Relaxed structures: Sn2ZrTiO6

A uniaxial stress strained Sn2ZrTiO6 along [010]. Positive strain is tensile. Indices refer to the conventional cell of the ordered crystal (Pmm2). On the tetragonal axes of the simpler crystal in which Ti and Zr aren't told apart, [010] is of the type <100>. The atoms and the rest of the lattice relaxed, so that the only stress is the imposed one.

Sn2ZrTiO6 (Pmm2), unstable to distortion according to a learned potential, relaxed in r2SCAN (VASP):
{"group": "Pmm2", "cell": {"a": 3.958, "b": 7.847, "c": 4.441}, "sites": [["O", "1a", 0, 0, 0.5332], ["O", "1b", 0, 0.5, 0.5315], ["O", "1c", 0.5, 0, 0.9731], ["O", "1d", 0.5, 0.5, 0.0258], ["O", "2h", 0.5, 0.2606, 0.5334], ["Sn", "2g", 0, 0.2566, 0.8351], ["Ti", "1d", 0.5, 0.5, 0.414], ["Zr", "1c", 0.5, 0, 0.405]]}

Sn2ZrTiO6 (Pmm2), -3% uniaxial strain along [010], relaxed in r2SCAN (VASP):
{"group": "Pmm2", "cell": {"a": 3.959, "b": 7.612, "c": 4.576}, "sites": [["O", "1a", 0, 0, 0.5305], ["O", "1b", 0, 0.5, 0.5284], ["O", "1c", 0.5, 0, 0.9775], ["O", "1d", 0.5, 0.5, 0.0317], ["O", "2h", 0.5, 0.26, 0.5408], ["Sn", "2g", 0, 0.2555, 0.8333], ["Ti", "1d", 0.5, 0.5, 0.4082], ["Zr", "1c", 0.5, 0, 0.3951]]}

Sn2ZrTiO6 (Pmm2), -3% uniaxial strain along [010], relaxed in PBEsol (VASP):
{"group": "Pmm2", "cell": {"a": 3.941, "b": 7.586, "c": 4.524}, "sites": [["O", "1a", 0, 0, 0.5304], ["O", "1b", 0, 0.5, 0.5244], ["O", "1c", 0.5, 0, 0.9734], ["O", "1d", 0.5, 0.5, 0.026], ["O", "2h", 0.5, 0.2601, 0.5399], ["Sn", "2g", 0, 0.2559, 0.8397], ["Ti", "1d", 0.5, 0.5, 0.4082], ["Zr", "1c", 0.5, 0, 0.398]]}

Sn2ZrTiO6 (Pmm2), -1.5% uniaxial strain along [010], relaxed in r2SCAN (VASP):
{"group": "Pmm2", "cell": {"a": 3.958, "b": 7.729, "c": 4.507}, "sites": [["O", "1a", 0, 0, 0.5321], ["O", "1b", 0, 0.5, 0.5303], ["O", "1c", 0.5, 0, 0.975], ["O", "1d", 0.5, 0.5, 0.0286], ["O", "2h", 0.5, 0.2603, 0.537], ["Sn", "2g", 0, 0.256, 0.8344], ["Ti", "1d", 0.5, 0.5, 0.411], ["Zr", "1c", 0.5, 0, 0.3999]]}

Sn2ZrTiO6 (Pmm2), -1.5% uniaxial strain along [010], relaxed in PBEsol (VASP):
{"group": "Pmm2", "cell": {"a": 3.943, "b": 7.704, "c": 4.448}, "sites": [["O", "1a", 0, 0, 0.5321], ["O", "1b", 0, 0.5, 0.5261], ["O", "1c", 0.5, 0, 0.9707], ["O", "1d", 0.5, 0.5, 0.0224], ["O", "2h", 0.5, 0.2604, 0.5355], ["Sn", "2g", 0, 0.2564, 0.8412], ["Ti", "1d", 0.5, 0.5, 0.4114], ["Zr", "1c", 0.5, 0, 0.4036]]}

Sn2ZrTiO6 (Pmm2), +1.5% uniaxial strain along [010], relaxed in r2SCAN (VASP):
{"group": "Pmm2", "cell": {"a": 3.957, "b": 7.965, "c": 4.385}, "sites": [["O", "1a", 0, 0, 0.5341], ["O", "1b", 0, 0.5, 0.5325], ["O", "1c", 0.5, 0, 0.9718], ["O", "1d", 0.5, 0.5, 0.0234], ["O", "2h", 0.5, 0.261, 0.5303], ["Sn", "2g", 0, 0.2573, 0.8352], ["Ti", "1d", 0.5, 0.5, 0.4168], ["Zr", "1c", 0.5, 0, 0.41]]}

Sn2ZrTiO6 (Pmm2), +1.5% uniaxial strain along [010], relaxed in PBEsol (VASP):
{"group": "Pmm2", "cell": {"a": 3.944, "b": 7.938, "c": 4.33}, "sites": [["O", "1a", 0, 0, 0.5346], ["O", "1b", 0, 0.5, 0.5286], ["O", "1c", 0.5, 0, 0.968], ["O", "1d", 0.5, 0.5, 0.0173], ["O", "2h", 0.5, 0.2609, 0.5278], ["Sn", "2g", 0, 0.2576, 0.8421], ["Ti", "1d", 0.5, 0.5, 0.4174], ["Zr", "1c", 0.5, 0, 0.414]]}

Sn2ZrTiO6 (Pmm2), +3% uniaxial strain along [010], relaxed in r2SCAN (VASP):
{"group": "Pmm2", "cell": {"a": 3.953, "b": 8.083, "c": 4.339}, "sites": [["O", "1a", 0, 0, 0.5349], ["O", "1b", 0, 0.5, 0.5335], ["O", "1c", 0.5, 0, 0.971], ["O", "1d", 0.5, 0.5, 0.0216], ["O", "2h", 0.5, 0.2613, 0.5276], ["Sn", "2g", 0, 0.2579, 0.8348], ["Ti", "1d", 0.5, 0.5, 0.4193], ["Zr", "1c", 0.5, 0, 0.4143]]}

Sn2ZrTiO6 (Pmm2), +3% uniaxial strain along [010], relaxed in PBEsol (VASP):
{"group": "Pmm2", "cell": {"a": 3.941, "b": 8.055, "c": 4.286}, "sites": [["O", "1a", 0, 0, 0.5357], ["O", "1b", 0, 0.5, 0.5296], ["O", "1c", 0.5, 0, 0.9676], ["O", "1d", 0.5, 0.5, 0.0157], ["O", "2h", 0.5, 0.2612, 0.5247], ["Sn", "2g", 0, 0.2581, 0.8415], ["Ti", "1d", 0.5, 0.5, 0.4201], ["Zr", "1c", 0.5, 0, 0.4185]]}

Sn2ZrTiO6 (Pmm2), +3% uniaxial strain along [010], other dimensions held, relaxed in r2SCAN (VASP):
{"group": "Pmm2", "cell": {"a": 3.958, "b": 8.083, "c": 4.441}, "sites": [["O", "1a", 0, 0, 0.5352], ["O", "1b", 0, 0.5, 0.5345], ["O", "1c", 0.5, 0, 0.9785], ["O", "1d", 0.5, 0.5, 0.0301], ["O", "2h", 0.5, 0.2609, 0.5285], ["Sn", "2g", 0, 0.2575, 0.8287], ["Ti", "1d", 0.5, 0.5, 0.4172], ["Zr", "1c", 0.5, 0, 0.4097]]}

Sn2ZrTiO6 (Pmm2), +3% uniaxial strain along [010], other dimensions held, relaxed in PBEsol (VASP):
{"group": "Pmm2", "cell": {"a": 3.944, "b": 8.055, "c": 4.384}, "sites": [["O", "1a", 0, 0, 0.5359], ["O", "1b", 0, 0.5, 0.531], ["O", "1c", 0.5, 0, 0.9742], ["O", "1d", 0.5, 0.5, 0.0242], ["O", "2h", 0.5, 0.2608, 0.526], ["Sn", "2g", 0, 0.2576, 0.8353], ["Ti", "1d", 0.5, 0.5, 0.4179], ["Zr", "1c", 0.5, 0, 0.4138]]}
